Relaxed structures: Ti2O3

The amount of H in Ti2O3 was varied, by putting it in place of one O atom in cells of 40 and 10 atoms. In each cell the atoms and the lattice relaxed.

Ti2O3 (R-3c), relaxed in r2SCAN+rVV10 (our DFT code):
{"group": "R-3c", "cell": {"a": 5.084, "c": 13.732}, "sites": [["O", "18e", 0, 0.3148, 0.75], ["Ti", "12c", 0, 0, 0.1557]]}

H substituting for O in Ti2O3 (R-3c), 4.17% H, relaxed in r2SCAN (our DFT code):
{"group": "C2", "cell": {"a": 10.969, "b": 10.13, "c": 7.459, "beta": 95.43}, "sites": [["H", "2b", 0, 0.5957, 0.5], ["O", "2a", 0, 0.4085, 0], ["O", "2a", 0, 0.9074, 0], ["O", "2b", 0, 0.0941, 0.5], ["O", "4c", 0.0772, 0.8306, 0.6577], ["O", "4c", 0.0775, 0.6695, 0.1585], ["O", "4c", 0.0777, 0.1726, 0.1564], ["O", "4c", 0.0777, 0.3316, 0.6562], ["O", "4c", 0.1669, 0.9209, 0.3425], ["O", "4c", 0.171, 0.0789, 0.8406], ["O", "4c", 0.1727, 0.4227, 0.3446], ["O", "4c", 0.1736, 0.5787, 0.8474], ["O", "4c", 0.2479, 0.1565, 0.498], ["O", "4c", 0.2485, 0.8429, 0.0008], ["Ti", "4c", 0.0928, 0.7488, 0.9056], ["Ti", "4c", 0.0931, 0.7443, 0.4086], ["Ti", "4c", 0.0939, 0.2509, 0.4044], ["Ti", "4c", 0.0953, 0.2513, 0.9057], ["Ti", "4c", 0.1529, 0.9981, 0.5929], ["Ti", "4c", 0.1551, 0.0006, 0.0954], ["Ti", "4c", 0.1563, 0.4996, 0.0955], ["Ti", "4c", 0.1636, 0.4986, 0.6016]]}

H substituting for O in Ti2O3 (R-3c), 4.17% H, relaxed in PBEsol (our DFT code):
{"group": "C2", "cell": {"a": 10.973, "b": 10.033, "c": 7.435, "beta": 96.24}, "sites": [["H", "2b", 0, 0.5956, 0.5], ["O", "2a", 0, 0.4072, 0], ["O", "2a", 0, 0.9051, 0], ["O", "2b", 0, 0.096, 0.5], ["O", "4c", 0.0762, 0.8319, 0.6563], ["O", "4c", 0.0764, 0.3311, 0.6549], ["O", "4c", 0.0773, 0.1729, 0.155], ["O", "4c", 0.0775, 0.6706, 0.1567], ["O", "4c", 0.1681, 0.9203, 0.3428], ["O", "4c", 0.1714, 0.0787, 0.841], ["O", "4c", 0.1737, 0.423, 0.3466], ["O", "4c", 0.1751, 0.5777, 0.8499], ["O", "4c", 0.2483, 0.8434, 0.9986], ["O", "4c", 0.2492, 0.156, 0.4973], ["Ti", "4c", 0.0935, 0.7451, 0.4074], ["Ti", "4c", 0.0936, 0.7476, 0.9018], ["Ti", "4c", 0.0952, 0.251, 0.4027], ["Ti", "4c", 0.0964, 0.2515, 0.9047], ["Ti", "4c", 0.1523, 0.9991, 0.593], ["Ti", "4c", 0.1541, 0, 0.0953], ["Ti", "4c", 0.1555, 0.4996, 0.0979], ["Ti", "4c", 0.162, 0.4986, 0.6035]]}

H substituting for O in Ti2O3 (R-3c), 4.17% H, relaxed in r2SCAN+rVV10 (our DFT code):
{"group": "C2", "cell": {"a": 10.938, "b": 10.116, "c": 7.443, "beta": 95.35}, "sites": [["H", "2b", 0, 0.5951, 0.5], ["O", "2a", 0, 0.4083, 0], ["O", "2a", 0, 0.9072, 0], ["O", "2b", 0, 0.0944, 0.5], ["O", "4c", 0.0771, 0.8313, 0.6579], ["O", "4c", 0.0777, 0.6694, 0.1585], ["O", "4c", 0.0777, 0.1725, 0.1564], ["O", "4c", 0.0778, 0.3315, 0.6565], ["O", "4c", 0.167, 0.9208, 0.3425], ["O", "4c", 0.1708, 0.079, 0.8404], ["O", "4c", 0.1727, 0.4227, 0.3445], ["O", "4c", 0.1738, 0.5786, 0.8477], ["O", "4c", 0.2479, 0.1567, 0.4976], ["O", "4c", 0.2483, 0.8427, 0.0006], ["Ti", "4c", 0.0928, 0.7484, 0.9048], ["Ti", "4c", 0.093, 0.744, 0.4087], ["Ti", "4c", 0.0941, 0.2511, 0.4042], ["Ti", "4c", 0.0957, 0.2514, 0.9054], ["Ti", "4c", 0.1526, 0.9983, 0.5927], ["Ti", "4c", 0.1548, 0.0004, 0.0958], ["Ti", "4c", 0.1562, 0.4995, 0.0958], ["Ti", "4c", 0.1628, 0.4992, 0.6014]]}

H substituting for O in Ti2O3 (R-3c), 16.7% H, relaxed in r2SCAN (our DFT code):
10
Lattice="-2.4656 4.4771 -0.0636 -2.4656 -4.4771 0.0636 2.4656 1.425 4.6549" pbc="T T T"
Ti -2.427 -1.368 0.163
O -3.327 0.151 1.103
H -0.944 1.476 1.148
O -0.862 -1.677 1.256
Ti 0.039 -0.158 2.196
Ti -2.398 1.471 2.449
O 0.766 1.344 3.446
O -1.544 -0.05 3.507
O -1.699 3.033 3.504
Ti 0.068 2.905 4.502

H substituting for O in Ti2O3 (R-3c), 16.7% H, relaxed in PBEsol (our DFT code):
10
Lattice="-2.4425 4.4401 -0.053 -2.4425 -4.4401 0.053 2.4425 1.4244 4.6616" pbc="T T T"
Ti -2.401 -1.337 0.175
O -3.313 0.181 1.088
H -0.917 1.466 1.152
O -0.871 -1.689 1.269
Ti 0.041 -0.171 2.182
Ti -2.379 1.476 2.467
O 0.766 1.329 3.448
O -1.525 -0.042 3.509
O -1.676 3.028 3.518
Ti 0.063 2.881 4.499

H substituting for O in Ti2O3 (R-3c), 16.7% H, relaxed in r2SCAN+rVV10 (our DFT code):
10
Lattice="-2.4567 4.4677 -0.0627 -2.4567 -4.4677 0.0627 2.4567 1.4229 4.6448" pbc="T T T"
Ti -2.42 -1.365 0.168
O -3.321 0.156 1.095
H -0.931 1.473 1.146
O -0.864 -1.679 1.259
Ti 0.036 -0.157 2.186
Ti -2.386 1.47 2.446
O 0.764 1.34 3.437
O -1.541 -0.05 3.499
O -1.693 3.028 3.499
Ti 0.071 2.898 4.49

H substituting for O in Ti2O3 (R-3c), 16.7% H, relaxed in HSE06 (our DFT code):
10
Lattice="-2.5055 4.5186 -0.0814 -2.5055 -4.5186 0.0814 2.5055 1.418 4.5305" pbc="T T T"
Ti -2.472 -1.409 0.117
O -3.35 0.106 1.105
H -0.952 1.484 1.112
O -0.845 -1.657 1.201
Ti 0.033 -0.142 2.189
Ti -2.447 1.459 2.351
O -1.577 -0.066 3.418
O 0.765 1.362 3.354
O -1.741 3.024 3.401
Ti 0.059 2.928 4.404

H substituting for O in Ti2O3 (R-3c), 16.7% H, relaxed in LDA (SIESTA):
10
Lattice="-2.4301 4.405 -0.0407 -2.4301 -4.405 0.0407 2.4301 1.4254 4.6226" pbc="T T T"
Ti -2.397 -1.34 0.182
O -3.287 0.184 1.08
H -0.908 1.458 1.145
O -0.857 -1.673 1.251
Ti 0.033 -0.149 2.15
Ti -2.37 1.473 2.462
O 0.763 1.323 3.423
O -1.52 -0.032 3.477
O -1.667 3.018 3.49
Ti 0.06 2.868 4.452
